Relaxed structures: Rh3Ga2Al2

Films of Rh3Ga2Al2 with (0001) faces were cut to different thicknesses. Each has the bulk's composition, and bare surfaces. Indices refer to the conventional cell of the ordered crystal (R-3m). The in-plane lattice was held at the bulk's, and all atoms relaxed.

Rh3Ga2Al2 (R-3m), relaxed in r2SCAN+SOC:
{"group": "R-3m", "cell": {"a": 4.183, "c": 20.35}, "sites": [["Al", "6c", 0, 0, 0.3794], ["Ga", "6c", 0, 0, 0.1286], ["Rh", "3a", 0, 0, 0], ["Rh", "6c", 0, 0, 0.2524]]}

The (0001) surface of Rh3Ga2Al2 (R-3m), 6.7 Å film, relaxed in r2SCAN:
7
Lattice="4.183 0 0 -2.0915 3.6226 0 0 0 18.21" pbc="T T F"
Ga 0 2.415 6.556
Rh 0 0 7.454
Al 2.092 1.208 8.175
Rh 0 2.415 9.105
Al 0 0 10.035
Rh 2.092 1.208 10.756
Ga 0 2.415 11.655

The (0001) surface of Rh3Ga2Al2 (R-3m), 6.7 Å film, relaxed in PBEsol:
7
Lattice="4.1753 0 0 -2.0876 3.6159 0 0 0 18.21" pbc="T T F"
Ga 0 2.411 6.552
Rh 0 0 7.459
Al 2.088 1.205 8.175
Rh 0 2.411 9.105
Al 0 0 10.035
Rh 2.088 1.205 10.751
Ga 0 2.411 11.658

The (0001) surface of Rh3Ga2Al2 (R-3m), 6.7 Å film, relaxed in r2SCAN+SOC:
7
Lattice="4.1836 0 0 -2.0918 3.6231 0 0 0 18.21" pbc="T T F"
Ga 0 2.415 6.554
Rh 0 0 7.454
Al 2.092 1.208 8.176
Rh 0 2.415 9.105
Al 0 0 10.034
Rh 2.092 1.208 10.756
Ga 0 2.415 11.656

The (0001) surface of Rh3Ga2Al2 (R-3m), 13.5 Å film, relaxed in r2SCAN:
14
Lattice="4.183 0 0 -2.0915 3.6226 0 0 0 24.957" pbc="T T F"
Ga 0 2.415 6.558
Rh 0 0 7.437
Al 2.092 1.208 8.115
Rh 0 2.415 9.124
Al 0 0 10
Rh 2.092 1.208 10.718
Ga 0 2.415 11.729
Ga 2.092 1.208 13.228
Rh 0 2.415 14.239
Al 0 0 14.957
Rh 2.092 1.208 15.833
Al 0 2.415 16.842
Rh 0 0 17.52
Ga 2.092 1.208 18.399

The (0001) surface of Rh3Ga2Al2 (R-3m), 13.5 Å film, relaxed in PBEsol:
14
Lattice="4.1753 0 0 -2.0876 3.6159 0 0 0 24.957" pbc="T T F"
Ga 0 2.411 6.569
Rh 0 0 7.457
Al 2.088 1.205 8.126
Rh 0 2.411 9.138
Al 0 0 10.018
Rh 2.088 1.205 10.723
Ga 0 2.411 11.731
Ga 2.088 1.205 13.226
Rh 0 2.411 14.234
Al 0 0 14.939
Rh 2.088 1.205 15.819
Al 0 2.411 16.831
Rh 0 0 17.5
Ga 2.088 1.205 18.388

The (0001) surface of Rh3Ga2Al2 (R-3m), 13.5 Å film, relaxed in r2SCAN+SOC:
14
Lattice="4.1836 0 0 -2.0918 3.6231 0 0 0 24.957" pbc="T T F"
Ga 0 2.415 6.556
Rh 0 0 7.436
Al 2.092 1.208 8.114
Rh 0 2.415 9.124
Al 0 0 9.999
Rh 2.092 1.208 10.719
Ga 0 2.415 11.729
Ga 2.092 1.208 13.228
Rh 0 2.415 14.238
Al 0 0 14.958
Rh 2.092 1.208 15.833
Al 0 2.415 16.843
Rh 0 0 17.521
Ga 2.092 1.208 18.401

The (0001) surface of Rh3Ga2Al2 (R-3m), 20.2 Å film, relaxed in r2SCAN:
21
Lattice="4.183 0 0 -2.0915 3.6226 0 0 0 31.704" pbc="T T F"
Ga 0 2.415 6.525
Rh 0 0 7.409
Al 2.092 1.208 8.101
Rh 0 2.415 9.105
Al 0 0 9.97
Rh 2.092 1.208 10.697
Ga 0 2.415 11.706
Ga 2.092 1.208 13.232
Rh 0 2.415 14.208
Al 0 0 14.904
Rh 2.092 1.208 15.852
Al 0 2.415 16.8
Rh 0 0 17.496
Ga 2.092 1.208 18.472
Ga 0 0 19.998
Rh 2.092 1.208 21.007
Al 0 2.415 21.734
Rh 0 0 22.599
Al 2.092 1.208 23.603
Rh 0 2.415 24.295
Ga 0 0 25.179

The (0001) surface of Rh3Ga2Al2 (R-3m), 20.2 Å film, relaxed in PBEsol:
21
Lattice="4.1753 0 0 -2.0876 3.6159 0 0 0 31.704" pbc="T T F"
Ga 0 2.411 6.549
Rh 0 0 7.442
Al 2.088 1.205 8.124
Rh 0 2.411 9.133
Al 0 0 10.002
Rh 2.088 1.205 10.715
Ga 0 2.411 11.723
Ga 2.088 1.205 13.241
Rh 0 2.411 14.219
Al 0 0 14.898
Rh 2.088 1.205 15.852
Al 0 2.411 16.806
Rh 0 0 17.485
Ga 2.088 1.205 18.463
Ga 0 0 19.981
Rh 2.088 1.205 20.989
Al 0 2.411 21.702
Rh 0 0 22.571
Al 2.088 1.205 23.58
Rh 0 2.411 24.261
Ga 0 0 25.155

The (0001) surface of Rh3Ga2Al2 (R-3m), 20.2 Å film, relaxed in r2SCAN+SOC:
21
Lattice="4.1836 0 0 -2.0918 3.6231 0 0 0 31.704" pbc="T T F"
Ga 0 2.415 6.526
Rh 0 0 7.41
Al 2.092 1.208 8.101
Rh 0 2.415 9.107
Al 0 0 9.97
Rh 2.092 1.208 10.699
Ga 0 2.415 11.706
Ga 2.092 1.208 13.232
Rh 0 2.415 14.208
Al 0 0 14.904
Rh 2.092 1.208 15.852
Al 0 2.415 16.8
Rh 0 0 17.496
Ga 2.092 1.208 18.472
Ga 0 0 19.998
Rh 2.092 1.208 21.005
Al 0 2.415 21.734
Rh 0 0 22.597
Al 2.092 1.208 23.603
Rh 0 2.415 24.294
Ga 0 0 25.178
